Relaxed structures: SnGe7C4

In SnGe7C4, one Ge atom in 21 (site 1 of 7) was replaced by Al, P or Sb. All runs used one cell of 36 atoms, in which the atoms and the lattice relaxed.

Al substituting for Ge (site 1 of 7) in SnGe7C4 (Cm), 1 in 21, relaxed in PBEsol:
36
Lattice="-6.7165 -5.1625 -0.0035 -6.7165 5.1625 -0.0035 2.3637 0 -8.2668" pbc="T T T"
C -1.257 -1.745 -7.387
C -7.971 0 -7.418
C -1.257 1.745 -7.387
Sn -4.008 -3.438 -7.245
Sn -4.004 0 -7.247
Sn -4.008 3.438 -7.245
C -2.688 -1.731 -6.761
C -9.402 0 -6.789
C -2.688 1.731 -6.761
Ge -6.435 -3.431 -6.068
Ge -6.427 0 -6.071
Ge -6.435 3.431 -6.068
C -6.468 -1.718 -4.958
C 0.253 0 -4.965
C -6.468 1.718 -4.958
Ge -2.797 -1.706 -4.781
Ge -9.507 0 -4.802
Ge -2.797 1.706 -4.781
Ge -8.156 -1.726 -3.889
Ge -1.413 0 -3.859
Ge -8.156 1.726 -3.889
Ge -4.949 -1.683 -3.705
Ge -11.654 0 -3.717
Ge -4.949 1.683 -3.705
Ge -5.036 -3.426 -2.042
Ge -5.03 0 -1.988
Ge -5.036 3.426 -2.042
Ge -7.825 -1.727 -1.471
Ge -7.825 1.727 -1.471
Ge -1.136 0 -1.431
C -6.793 -3.435 -1.11
C -6.839 0 -1.107
C -6.793 3.435 -1.11
Ge -10.001 -1.734 -0.26
Ge -10.001 1.734 -0.26
Al -3.294 0 -0.183

P substituting for Ge (site 1 of 7) in SnGe7C4 (Cm), 1 in 21, relaxed in PBEsol:
36
Lattice="-6.6552 -5.2001 -0.0517 -6.6552 5.2001 -0.0517 2.2827 0 -8.2483" pbc="T T T"
C -7.943 0 -7.469
C -1.254 -1.657 -7.424
C -1.254 1.657 -7.424
Sn -3.982 -3.464 -7.253
Sn -3.977 0 -7.287
Sn -3.982 3.464 -7.253
C -2.679 -1.72 -6.798
C -9.357 0 -6.831
C -2.679 1.72 -6.798
Ge -6.39 -3.487 -6.097
Ge -6.394 0 -6.13
Ge -6.39 3.487 -6.097
C -6.458 -1.735 -5.04
C -6.458 1.735 -5.04
C 0.184 0 -4.916
Ge -2.798 -1.742 -4.808
Ge -9.455 0 -4.839
Ge -2.798 1.742 -4.808
Ge -8.117 -1.732 -3.941
Ge -8.117 1.732 -3.941
Ge -4.95 -1.732 -3.768
Ge -11.599 0 -3.771
Ge -1.521 0 -3.849
Ge -4.95 1.732 -3.768
Ge -5.048 -3.459 -2.074
Ge -4.941 0 -2.096
Ge -5.048 3.459 -2.074
Ge -7.751 -1.717 -1.533
Ge -7.751 1.717 -1.533
Ge -1.162 0 -1.415
C -6.721 0 -1.166
C -6.81 -3.472 -1.112
C -6.81 3.472 -1.112
Ge -9.917 -1.745 -0.35
Ge -9.917 1.745 -0.35
P -3.303 0 -0.169

Sb substituting for Ge (site 1 of 7) in SnGe7C4 (Cm), 1 in 21, relaxed in PBEsol:
36
Lattice="-6.6938 -5.3378 0.0079 -6.6938 5.3378 0.0079 2.3697 0 -8.2676" pbc="T T T"
C -7.96 0 -7.388
Sn -4.024 -3.609 -7.262
C -1.27 -2.192 -7.258
C -1.27 2.192 -7.258
Sn -4.024 3.609 -7.262
Sn -3.779 0 -7.204
C -9.385 0 -6.78
C -2.615 -2.072 -6.702
C -2.615 2.072 -6.702
Ge -6.329 0 -6.077
Ge -6.398 -3.467 -6.041
Ge -6.398 3.467 -6.041
C 0.231 0 -5.06
C -6.411 -1.745 -4.914
C -6.411 1.745 -4.914
Ge -2.759 -1.842 -4.752
Ge -9.469 0 -4.791
Ge -2.759 1.842 -4.752
Ge -1.446 0 -4.002
Ge -8.107 -1.742 -3.86
Ge -8.107 1.742 -3.86
Ge -4.899 -1.782 -3.658
Ge -11.655 0 -3.735
Ge -4.899 1.782 -3.658
Ge -5.052 -3.582 -2.06
Ge -5.062 0 -2.081
Ge -5.052 3.582 -2.06
Ge -1.101 0 -1.592
Ge -7.793 -1.744 -1.438
Ge -7.793 1.744 -1.438
C -6.826 -3.563 -1.127
C -6.782 0 -1.074
C -6.826 3.563 -1.127
Ge -9.986 -1.668 -0.246
Ge -9.986 1.668 -0.246
Sb -3.305 0 -0.114
